Computed properties of HfMoW2Si4 (Pmmm)

HfMoW2Si4 was modelled from HfTiV2Si4 (Pmm2; itself made from TiSi by substitution) by replacing V by W, then replacing Ti by Mo.

Method
We optimised the atoms and lattice with plane-wave r2SCAN in our DFT code, keeping the symmetry. We then ran the hybrid HSE06 (our DFT code) on the result. For comparison we relaxed it with PBEsol (our DFT code) and the machine-learned potential PET-OMat-S.

Computing times, on virtual CPUs of a shared AMD EPYC server
Method | k-points | One run
r2SCAN (our DFT code) | 12×5×9 | 79 s on 1 CPU
r2SCAN (GPAW) | 12×5×9 | not given
PBEsol (our DFT code) | 12×5×9 | 56 s on 1 CPU
OFR2 (VASP) | 12×5×9 | not given
r2SCAN+SOC (our DFT code) | 12×5×9 | 1.9 min on 2 CPUs
HSE06 (our DFT code) | 10×4×7 | 93 s on 4 CPUs
PET-OMat-S | n/a | under 1 s on 1 CPU
PBEsol+DMFT (w2dynamics) | 10×8×4 | not given
One run is the wall time to compute the 8-atom cell from scratch, at fixed geometry with those k-points, plus any analysis of its bands, orbitals and charges, which differs between methods. DMFT's k-points and times are for primitive cells, which can have fewer atoms, and one run covers its bands and all the iterations of its loop.

A machine-learned potential finds that this structure, once disturbed, distorts and gains at least 151 meV per atom. HSE06 tends to make a metal's bands too wide and its moments too large, so a GGA is often nearer to measurement. The density of states is a broadened average over interpolated bands, and can be 20% or more from the value at the Fermi level itself.

Properties
Method | Formation energy (eV/atom) | Volume per atom (Å³) | Density of states at E_F (states/eV per atom)
r2SCAN | 0.028 | 14.98 | 0.54
HSE06 | n/a | n/a | 0.44
PBEsol | −0.092 | 14.84 | 0.55
PET-OMat-S | −0.027 | 15.30 | n/a

It has no band gap in r2SCAN, and the states at the Fermi level are mainly W d and Mo d. It has none in HSE06 either. Dynamical mean-field theory (PBEsol+DMFT in w2dynamics; U = 3.2 eV and J = 0.53 eV on Mo d) describes the paramagnet at 600 K. Such results depend on U and J. The paramagnet is a Fermi liquid. It has a mass enhancement of 1.0 and no large unscreened d moment.

Stability
At 0 K, PBEsol finds a vibration that is very soft or unstable. In r2SCAN it is unstable against its elements.

Structure
The crystal is orthorhombic, Pmmm (No. 47), with a = 3.333 Å, b = 4.609 Å, c = 7.803 Å. Its sites are Si 2q (0, 0, 0.238), 2t (1/2, 1/2, 0.246); Mo 1b (1/2, 0, 0); W 1g (0, 1/2, 1/2), 1e (0, 1/2, 0); Hf 1d (1/2, 0, 1/2).